Relaxed structures: AgCuHgSiSe4

In AgCuHgSiSe4, one Hg atom in 4 was replaced by Zn, Au or Bi. All runs used one cell of 32 atoms, in which the atoms and the lattice relaxed.

AgCuHgSiSe4 (I-4), relaxed in HISS:
{"group": "I-4", "cell": {"a": 5.79, "c": 11.446}, "sites": [["Ag", "2a", 0, 0, 0], ["Cu", "2b", 0, 0, 0.5], ["Hg", "2d", 0, 0.5, 0.75], ["Se", "8g", 0.2056, 0.2651, 0.3713], ["Si", "2c", 0, 0.5, 0.25]]}

Zn substituting for Hg in AgCuHgSiSe4 (I-4), 1 in 4, relaxed in r2SCAN:
{"group": "I-4", "cell": {"a": 8.192, "c": 22.631}, "sites": [["Ag", "8g", 0.2419, 0.2509, 0.6253], ["Cu", "8g", 0.2446, 0.7479, 0.6267], ["Hg", "2a", 0, 0, 0], ["Hg", "2b", 0, 0, 0.5], ["Hg", "2c", 0, 0.5, 0.25], ["Se", "8g", 0.0144, 0.7788, 0.1862], ["Se", "8g", 0.016, 0.768, 0.693], ["Se", "8g", 0.017, 0.281, 0.9385], ["Se", "8g", 0.0172, 0.278, 0.4363], ["Si", "4e", 0, 0, 0.2479], ["Si", "4f", 0, 0.5, 0.0015], ["Zn", "2d", 0, 0.5, 0.75]]}

Zn substituting for Hg in AgCuHgSiSe4 (I-4), 1 in 4, relaxed in PBEsol:
{"group": "I-4", "cell": {"a": 8.144, "c": 22.354}, "sites": [["Ag", "8g", 0.2428, 0.2511, 0.6256], ["Cu", "8g", 0.2449, 0.7479, 0.6265], ["Hg", "2a", 0, 0, 0], ["Hg", "2b", 0, 0, 0.5], ["Hg", "2c", 0, 0.5, 0.25], ["Se", "8g", 0.0138, 0.7768, 0.1853], ["Se", "8g", 0.0154, 0.7659, 0.6919], ["Se", "8g", 0.0158, 0.279, 0.9374], ["Se", "8g", 0.016, 0.2758, 0.4352], ["Si", "4e", 0, 0, 0.2482], ["Si", "4f", 0, 0.5, 0.0016], ["Zn", "2d", 0, 0.5, 0.75]]}

Zn substituting for Hg in AgCuHgSiSe4 (I-4), 1 in 4, relaxed in HISS:
{"group": "I-4", "cell": {"a": 8.105, "c": 23.048}, "sites": [["Ag", "8g", 0.2429, 0.2512, 0.6256], ["Cu", "8g", 0.2448, 0.7485, 0.6263], ["Hg", "2a", 0, 0, 0], ["Hg", "2b", 0, 0, 0.5], ["Hg", "2c", 0, 0.5, 0.25], ["Se", "8g", 0.0133, 0.7784, 0.1882], ["Se", "8g", 0.0146, 0.7692, 0.694], ["Se", "8g", 0.0148, 0.278, 0.4383], ["Se", "8g", 0.015, 0.2805, 0.94], ["Si", "4e", 0, 0, 0.2483], ["Si", "4f", 0, 0.5, 0.0012], ["Zn", "2d", 0, 0.5, 0.75]]}

Zn substituting for Hg in AgCuHgSiSe4 (I-4), 1 in 4, relaxed in HSE06:
{"group": "I-4", "cell": {"a": 8.163, "c": 23.035}, "sites": [["Ag", "8g", 0.2428, 0.2511, 0.6256], ["Cu", "8g", 0.2449, 0.7485, 0.6263], ["Hg", "2a", 0, 0, 0], ["Hg", "2b", 0, 0, 0.5], ["Hg", "2c", 0, 0.5, 0.25], ["Se", "8g", 0.0133, 0.7785, 0.1876], ["Se", "8g", 0.0147, 0.7693, 0.6935], ["Se", "8g", 0.015, 0.2781, 0.4377], ["Se", "8g", 0.0152, 0.2806, 0.9395], ["Si", "4e", 0, 0, 0.2482], ["Si", "4f", 0, 0.5, 0.0012], ["Zn", "2d", 0, 0.5, 0.75]]}

Au substituting for Hg in AgCuHgSiSe4 (I-4), 1 in 4, relaxed in r2SCAN:
{"group": "I-4", "cell": {"a": 8.294, "c": 22.21}, "sites": [["Ag", "8g", 0.2417, 0.252, 0.6264], ["Au", "2d", 0, 0.5, 0.75], ["Cu", "8g", 0.2444, 0.751, 0.6267], ["Hg", "2a", 0, 0, 0], ["Hg", "2b", 0, 0, 0.5], ["Hg", "2c", 0, 0.5, 0.25], ["Se", "8g", 0.0151, 0.7793, 0.186], ["Se", "8g", 0.0152, 0.2788, 0.4362], ["Se", "8g", 0.0172, 0.775, 0.6921], ["Se", "8g", 0.0175, 0.2811, 0.9377], ["Si", "4e", 0, 0, 0.2486], ["Si", "4f", 0, 0.5, 0.0009]]}

Au substituting for Hg in AgCuHgSiSe4 (I-4), 1 in 4, relaxed in PBEsol:
{"group": "I-4", "cell": {"a": 8.223, "c": 22.016}, "sites": [["Ag", "8g", 0.243, 0.2512, 0.6263], ["Au", "2d", 0, 0.5, 0.75], ["Cu", "8g", 0.2452, 0.7504, 0.6266], ["Hg", "2a", 0, 0, 0], ["Hg", "2b", 0, 0, 0.5], ["Hg", "2c", 0, 0.5, 0.25], ["Se", "8g", 0.0141, 0.7774, 0.1855], ["Se", "8g", 0.0148, 0.2765, 0.4353], ["Se", "8g", 0.0159, 0.7716, 0.6909], ["Se", "8g", 0.0161, 0.2786, 0.9366], ["Si", "4e", 0, 0, 0.2493], ["Si", "4f", 0, 0.5, 0.0009]]}

Bi substituting for Hg in AgCuHgSiSe4 (I-4), 1 in 4, spin-polarized, relaxed in r2SCAN:
{"group": "I-4", "cell": {"a": 8.511, "c": 21.668}, "sites": [["Ag", "8g", 0.2481, 0.2487, 0.1245], ["Bi", "2d", 0, 0.5, 0.75], ["Cu", "8g", 0.2459, 0.7513, 0.123], ["Hg", "2a", 0, 0, 0], ["Hg", "2b", 0, 0, 0.5], ["Hg", "2c", 0, 0.5, 0.25], ["Se", "8g", 0.0153, 0.2825, 0.4372], ["Se", "8g", 0.0154, 0.2823, 0.9372], ["Se", "8g", 0.0167, 0.7819, 0.187], ["Se", "8g", 0.018, 0.792, 0.684], ["Si", "4e", 0, 0, 0.249], ["Si", "4f", 0, 0.5, 0.0001]]}

Bi substituting for Hg in AgCuHgSiSe4 (I-4), 1 in 4, spin-polarized, relaxed in PBEsol:
{"group": "I-4", "cell": {"a": 8.428, "c": 21.525}, "sites": [["Ag", "8g", 0.2477, 0.7518, 0.8751], ["Bi", "2d", 0, 0.5, 0.75], ["Cu", "8g", 0.2456, 0.751, 0.1227], ["Hg", "2a", 0, 0, 0], ["Hg", "2b", 0, 0, 0.5], ["Hg", "2c", 0, 0.5, 0.25], ["Se", "8g", 0.0134, 0.28, 0.4363], ["Se", "8g", 0.0143, 0.2799, 0.9365], ["Se", "8g", 0.0158, 0.7793, 0.1861], ["Se", "8g", 0.0172, 0.7905, 0.6825], ["Si", "4e", 0, 0, 0.2489], ["Si", "4f", 0, 0.5, 0.0003]]}

Bi substituting for Hg in AgCuHgSiSe4 (I-4), 1 in 4, spin-polarized, relaxed in HISS:
{"group": "I-4", "cell": {"a": 8.403, "c": 22.192}, "sites": [["Ag", "8g", 0.2485, 0.2486, 0.1246], ["Bi", "2d", 0, 0.5, 0.75], ["Cu", "8g", 0.2459, 0.7507, 0.123], ["Hg", "2a", 0, 0, 0], ["Hg", "2b", 0, 0, 0.5], ["Hg", "2c", 0, 0.5, 0.25], ["Se", "8g", 0.0133, 0.2818, 0.4391], ["Se", "8g", 0.0139, 0.2814, 0.9389], ["Se", "8g", 0.0149, 0.7811, 0.1887], ["Se", "8g", 0.0163, 0.7918, 0.6864], ["Si", "4e", 0, 0, 0.2492], ["Si", "4f", 0, 0.5, 0.5]]}

Bi substituting for Hg in AgCuHgSiSe4 (I-4), 1 in 4, spin-polarized, relaxed in HSE06:
{"group": "I-4", "cell": {"a": 8.457, "c": 22.187}, "sites": [["Ag", "8g", 0.2482, 0.7514, 0.8754], ["Bi", "2d", 0, 0.5, 0.75], ["Cu", "8g", 0.2462, 0.7509, 0.123], ["Hg", "2a", 0, 0, 0], ["Hg", "2b", 0, 0, 0.5], ["Hg", "2c", 0, 0.5, 0.25], ["Se", "8g", 0.0133, 0.2819, 0.4384], ["Se", "8g", 0.014, 0.2816, 0.9384], ["Se", "8g", 0.0151, 0.7812, 0.1881], ["Se", "8g", 0.0163, 0.7915, 0.686], ["Si", "4e", 0, 0, 0.2491], ["Si", "4f", 0, 0.5, 0.0001]]}
